Relaxed structures: La6MnRu11Sb12

A second Mn atom was put on Ru sites at different distances from the first, in Mn-doped LaRu2Sb2. All runs used one cell of 30 atoms, in which the atoms and the lattice relaxed.

La6MnRu11Sb12 (Cmm2), spin-polarized, relaxed in r2SCAN:
{"group": "Cmm2", "cell": {"a": 6.472, "b": 19.409, "c": 10.413}, "sites": [["La", "2a", 0, 0, 0.2467], ["La", "2b", 0, 0.5, 0.7525], ["La", "4e", 0, 0.1694, 0.7498], ["La", "4e", 0, 0.3315, 0.2486], ["Mn", "2a", 0, 0, 0.6241], ["Ru", "2b", 0, 0.5, 0.3771], ["Ru", "4c", 0.25, 0.25, 0.0008], ["Ru", "4e", 0, 0.1673, 0.3762], ["Ru", "4e", 0, 0.3328, 0.6246], ["Ru", "8f", 0.2476, 0.4163, 0.9997], ["Sb", "2a", 0, 0, 0.8797], ["Sb", "2b", 0, 0.5, 0.1283], ["Sb", "4c", 0.25, 0.25, 0.5003], ["Sb", "4e", 0, 0.1661, 0.1272], ["Sb", "4e", 0, 0.3328, 0.8731], ["Sb", "8f", 0.2461, 0.4148, 0.4979]]}

La6MnRu11Sb12 (Cmm2), spin-polarized, relaxed in PBEsol:
{"group": "Cmm2", "cell": {"a": 6.397, "b": 19.203, "c": 10.318}, "sites": [["La", "2a", 0, 0, 0.247], ["La", "2b", 0, 0.5, 0.7523], ["La", "4e", 0, 0.1683, 0.7514], ["La", "4e", 0, 0.3332, 0.2491], ["Mn", "2a", 0, 0, 0.623], ["Ru", "2b", 0, 0.5, 0.3763], ["Ru", "4c", 0.25, 0.25, 0.0004], ["Ru", "4e", 0, 0.1668, 0.3759], ["Ru", "4e", 0, 0.3334, 0.6246], ["Ru", "8f", 0.2499, 0.0831, 0.999], ["Sb", "2a", 0, 0, 0.8706], ["Sb", "2b", 0, 0.5, 0.1276], ["Sb", "4c", 0.25, 0.25, 0.5003], ["Sb", "4e", 0, 0.1662, 0.1276], ["Sb", "4e", 0, 0.3333, 0.8726], ["Sb", "8f", 0.2496, 0.0834, 0.5008]]}

La3MnRu5Sb6 (Cmm2), close pair, spin-polarized, relaxed in r2SCAN:
{"group": "Cmm2", "cell": {"a": 6.48, "b": 19.524, "c": 10.43}, "sites": [["La", "2a", 0, 0, 0.2388], ["La", "2b", 0, 0.5, 0.7612], ["La", "4e", 0, 0.1705, 0.7519], ["La", "4e", 0, 0.3295, 0.2481], ["Mn", "2a", 0, 0, 0.6211], ["Mn", "2b", 0, 0.5, 0.379], ["Ru", "4c", 0.25, 0.25, 0], ["Ru", "4e", 0, 0.1683, 0.3752], ["Ru", "4e", 0, 0.3317, 0.6248], ["Ru", "8f", 0.25, 0.4161, 0], ["Sb", "2a", 0, 0, 0.8766], ["Sb", "2b", 0, 0.5, 0.1235], ["Sb", "4c", 0.25, 0.25, 0.5], ["Sb", "4e", 0, 0.1668, 0.127], ["Sb", "4e", 0, 0.3332, 0.873], ["Sb", "8f", 0.25, 0.0877, 0.5]]}

La3MnRu5Sb6 (Cmm2), close pair, spin-polarized, relaxed in PBEsol:
{"group": "Cmm2", "cell": {"a": 6.395, "b": 19.27, "c": 10.287}, "sites": [["La", "2a", 0, 0, 0.2452], ["La", "2b", 0, 0.5, 0.7548], ["La", "4e", 0, 0.1683, 0.7521], ["La", "4e", 0, 0.3318, 0.2481], ["Mn", "2a", 0, 0, 0.6187], ["Mn", "2b", 0, 0.5, 0.3813], ["Ru", "4c", 0.25, 0.25, 0], ["Ru", "4e", 0, 0.1673, 0.3752], ["Ru", "4e", 0, 0.3328, 0.6248], ["Ru", "8f", 0.25, 0.4177, 0], ["Sb", "2a", 0, 0, 0.8681], ["Sb", "2b", 0, 0.5, 0.1319], ["Sb", "4c", 0.25, 0.25, 0.5], ["Sb", "4e", 0, 0.1659, 0.1265], ["Sb", "4e", 0, 0.3341, 0.8734], ["Sb", "8f", 0.2499, 0.0847, 0.5]]}

La3MnRu5Sb6 (P2), far pair, spin-polarized, relaxed in r2SCAN:
{"group": "P2", "cell": {"a": 6.471, "b": 10.541, "c": 10.19, "beta": 108.5}, "sites": [["La", "1b", 0, 0.7539, 0.5], ["La", "1d", 0.5, 0.2447, 0.5], ["La", "2e", 0.1644, 0.2534, 0.833], ["La", "2e", 0.3305, 0.7452, 0.1645], ["Mn", "1c", 0.5, 0.001, 0], ["Mn", "1d", 0.5, 0.6282, 0.5], ["Ru", "1a", 0, 0.0005, 0], ["Ru", "1b", 0, 0.3747, 0.5], ["Ru", "2e", 0.1622, 0.9996, 0.3304], ["Ru", "2e", 0.1654, 0.6212, 0.8327], ["Ru", "2e", 0.3331, 0.379, 0.1667], ["Ru", "2e", 0.3335, 0.9998, 0.6725], ["Sb", "1a", 0, 0.5, 0], ["Sb", "1b", 0, 0.1264, 0.5], ["Sb", "1c", 0.5, 0.5004, 0], ["Sb", "1d", 0.5, 0.8826, 0.5], ["Sb", "2e", 0.1601, 0.8665, 0.8332], ["Sb", "2e", 0.1633, 0.4976, 0.3323], ["Sb", "2e", 0.3272, 0.1335, 0.1691], ["Sb", "2e", 0.3308, 0.498, 0.6678]]}

La3MnRu5Sb6 (P2), far pair, spin-polarized, relaxed in PBEsol:
{"group": "P2", "cell": {"a": 6.372, "b": 10.412, "c": 10.081, "beta": 108.4}, "sites": [["La", "1b", 0, 0.755, 0.5], ["La", "1d", 0.5, 0.2453, 0.5], ["La", "2e", 0.1655, 0.2509, 0.8343], ["La", "2e", 0.3318, 0.7477, 0.1679], ["Mn", "1b", 0, 0.3743, 0.5], ["Mn", "1c", 0.5, 0.9997, 0], ["Ru", "1a", 0, 0.9992, 0], ["Ru", "1d", 0.5, 0.6268, 0.5], ["Ru", "2e", 0.1656, 0.0011, 0.3308], ["Ru", "2e", 0.1656, 0.6225, 0.8331], ["Ru", "2e", 0.3337, 0.3771, 0.1687], ["Ru", "2e", 0.3349, 0.0013, 0.6699], ["Sb", "1a", 0, 0.4989, 0], ["Sb", "1b", 0, 0.1269, 0.5], ["Sb", "1c", 0.5, 0.4994, 0], ["Sb", "1d", 0.5, 0.8748, 0.5], ["Sb", "2e", 0.1665, 0.8689, 0.8337], ["Sb", "2e", 0.1667, 0.4997, 0.3353], ["Sb", "2e", 0.3319, 0.131, 0.1646], ["Sb", "2e", 0.332, 0.4998, 0.6653]]}
